Relaxed structures: MoRu4Co

Biaxial strain was applied to MoRu4Co in the (0001) plane. Positive strain is tensile. The atoms and the rest of the lattice relaxed, so that the only stress is the imposed one.

MoRu4Co (R3), relaxed in PBEsol (our DFT code):
{"group": "R3", "cell": {"a": 4.639, "c": 12.688}, "sites": [["Co", "3a", 0, 0, 0.0812], ["Mo", "3a", 0, 0, 0.7479], ["Ru", "3a", 0, 0, 0.4197], ["Ru", "9b", 0.0041, 0.6701, 0.9171]]}

MoRu4Co (R3), relaxed in BEEF-vdW (VASP):
{"group": "R3", "cell": {"a": 4.704, "c": 12.872}, "sites": [["Co", "3a", 0, 0, 0.9188], ["Mo", "3a", 0, 0, 0.2523], ["Ru", "3a", 0, 0, 0.5802], ["Ru", "9b", 0.0006, 0.6633, 0.4162]]}

MoRu4Co (R3), relaxed in r2SCAN+rVV10 (our DFT code):
{"group": "R3", "cell": {"a": 4.647, "c": 12.708}, "sites": [["Co", "3a", 0, 0, 0.9191], ["Mo", "3a", 0, 0, 0.2524], ["Ru", "3a", 0, 0, 0.58], ["Ru", "9b", 0.0007, 0.6628, 0.4162]]}

MoRu4Co (R3), relaxed in HSE06 (our DFT code):
{"group": "R3", "cell": {"a": 4.625, "c": 12.698}, "sites": [["Co", "3a", 0, 0, 0.0771], ["Mo", "3a", 0, 0, 0.746], ["Ru", "3a", 0, 0, 0.4216], ["Ru", "9b", 0.0013, 0.6639, 0.5851]]}

MoRu4Co (R3), -0.8% biaxial strain in the (0001) plane, relaxed in r2SCAN (our DFT code):
{"group": "R3", "cell": {"a": 4.623, "c": 12.81}, "sites": [["Co", "3a", 0, 0, 0.9194], ["Mo", "3a", 0, 0, 0.2526], ["Ru", "3a", 0, 0, 0.5797], ["Ru", "9b", 0.0006, 0.6632, 0.4161]]}

MoRu4Co (R3), -0.8% biaxial strain in the (0001) plane, relaxed in PBEsol (our DFT code):
{"group": "R3", "cell": {"a": 4.602, "c": 12.758}, "sites": [["Co", "3a", 0, 0, 0.919], ["Mo", "3a", 0, 0, 0.2522], ["Ru", "3a", 0, 0, 0.58], ["Ru", "9b", 0.0007, 0.6635, 0.4162]]}

MoRu4Co (R3), -0.8% biaxial strain in the (0001) plane, relaxed in r2SCAN+rVV10 (our DFT code):
{"group": "R3", "cell": {"a": 4.61, "c": 12.78}, "sites": [["Co", "3a", 0, 0, 0.0807], ["Mo", "3a", 0, 0, 0.7474], ["Ru", "3a", 0, 0, 0.4203], ["Ru", "9b", 0.0042, 0.6702, 0.9172]]}

MoRu4Co (R3), -0.8% biaxial strain in the (0001) plane, relaxed in HSE06 (our DFT code):
{"group": "R3", "cell": {"a": 4.588, "c": 12.81}, "sites": [["Co", "3a", 0, 0, 0.9248], ["Mo", "3a", 0, 0, 0.2547], ["Ru", "3a", 0, 0, 0.5772], ["Ru", "9b", 0.0035, 0.6686, 0.7477]]}

MoRu4Co (R3), +0.8% biaxial strain in the (0001) plane, relaxed in r2SCAN (our DFT code):
{"group": "R3", "cell": {"a": 4.697, "c": 12.664}, "sites": [["Co", "3a", 0, 0, 0.0811], ["Mo", "3a", 0, 0, 0.7476], ["Ru", "3a", 0, 0, 0.4199], ["Ru", "9b", 0.0048, 0.6708, 0.9172]]}

MoRu4Co (R3), +0.8% biaxial strain in the (0001) plane, relaxed in PBEsol (our DFT code):
{"group": "R3", "cell": {"a": 4.676, "c": 12.618}, "sites": [["Co", "3a", 0, 0, 0.9186], ["Mo", "3a", 0, 0, 0.2521], ["Ru", "3a", 0, 0, 0.5804], ["Ru", "9b", 0.0008, 0.6629, 0.4163]]}

MoRu4Co (R3), +0.8% biaxial strain in the (0001) plane, relaxed in r2SCAN+rVV10 (our DFT code):
{"group": "R3", "cell": {"a": 4.685, "c": 12.637}, "sites": [["Co", "3a", 0, 0, 0.9189], ["Mo", "3a", 0, 0, 0.2523], ["Ru", "3a", 0, 0, 0.5801], ["Ru", "9b", 0.0008, 0.6625, 0.4162]]}

MoRu4Co (R3), +0.8% biaxial strain in the (0001) plane, relaxed in HSE06 (our DFT code):
{"group": "R3", "cell": {"a": 4.662, "c": 12.595}, "sites": [["Co", "3a", 0, 0, 0.9214], ["Mo", "3a", 0, 0, 0.2534], ["Ru", "3a", 0, 0, 0.5792], ["Ru", "9b", 0.0045, 0.6703, 0.7487]]}

MoRu4Co (R3), +1.6% biaxial strain in the (0001) plane, relaxed in r2SCAN (our DFT code):
{"group": "R3", "cell": {"a": 4.735, "c": 12.594}, "sites": [["Co", "3a", 0, 0, 0.9188], ["Mo", "3a", 0, 0, 0.2523], ["Ru", "3a", 0, 0, 0.5803], ["Ru", "9b", 0.0008, 0.6621, 0.4162]]}

MoRu4Co (R3), +1.6% biaxial strain in the (0001) plane, relaxed in PBEsol (our DFT code):
{"group": "R3", "cell": {"a": 4.713, "c": 12.55}, "sites": [["Co", "3a", 0, 0, 0.9185], ["Mo", "3a", 0, 0, 0.2521], ["Ru", "3a", 0, 0, 0.5805], ["Ru", "9b", 0.0009, 0.6625, 0.4163]]}

MoRu4Co (R3), +1.6% biaxial strain in the (0001) plane, relaxed in BEEF-vdW (VASP):
{"group": "R3", "cell": {"a": 4.779, "c": 12.736}, "sites": [["Co", "3a", 0, 0, 0.0814], ["Mo", "3a", 0, 0, 0.7478], ["Ru", "3a", 0, 0, 0.4196], ["Ru", "9b", 0.0048, 0.6708, 0.9171]]}

MoRu4Co (R3), +1.6% biaxial strain in the (0001) plane, relaxed in r2SCAN+rVV10 (our DFT code):
{"group": "R3", "cell": {"a": 4.722, "c": 12.567}, "sites": [["Co", "3a", 0, 0, 0.0812], ["Mo", "3a", 0, 0, 0.7477], ["Ru", "3a", 0, 0, 0.4198], ["Ru", "9b", 0.0055, 0.6713, 0.9171]]}

MoRu4Co (R3), +1.6% biaxial strain in the (0001) plane, relaxed in HSE06 (our DFT code):
{"group": "R3", "cell": {"a": 4.699, "c": 12.521}, "sites": [["Co", "3a", 0, 0, 0.9209], ["Mo", "3a", 0, 0, 0.253], ["Ru", "3a", 0, 0, 0.5796], ["Ru", "9b", 0.0049, 0.6709, 0.7489]]}

MoRu4Co (R3), +1.6% biaxial strain in the (0001) plane, other dimensions held, relaxed in r2SCAN (our DFT code):
{"group": "R3", "cell": {"a": 4.735, "c": 12.737}, "sites": [["Co", "3a", 0, 0, 0.9191], ["Mo", "3a", 0, 0, 0.2525], ["Ru", "3a", 0, 0, 0.58], ["Ru", "9b", 0.0006, 0.6627, 0.4161]]}

MoRu4Co (R3), +1.6% biaxial strain in the (0001) plane, other dimensions held, relaxed in PBEsol (our DFT code):
{"group": "R3", "cell": {"a": 4.713, "c": 12.688}, "sites": [["Co", "3a", 0, 0, 0.9187], ["Mo", "3a", 0, 0, 0.2522], ["Ru", "3a", 0, 0, 0.5804], ["Ru", "9b", 0.0008, 0.6631, 0.4162]]}

MoRu4Co (R3), +1.6% biaxial strain in the (0001) plane, other dimensions held, relaxed in r2SCAN+rVV10 (our DFT code):
{"group": "R3", "cell": {"a": 4.722, "c": 12.708}, "sites": [["Co", "3a", 0, 0, 0.081], ["Mo", "3a", 0, 0, 0.7476], ["Ru", "3a", 0, 0, 0.4199], ["Ru", "9b", 0.0048, 0.6708, 0.9172]]}

MoRu4Co (R3), +1.6% biaxial strain in the (0001) plane, other dimensions held, relaxed in HSE06 (our DFT code):
{"group": "R3", "cell": {"a": 4.699, "c": 12.698}, "sites": [["Co", "3a", 0, 0, 0.9232], ["Mo", "3a", 0, 0, 0.2539], ["Ru", "3a", 0, 0, 0.5787], ["Ru", "9b", 0.0039, 0.6689, 0.7481]]}
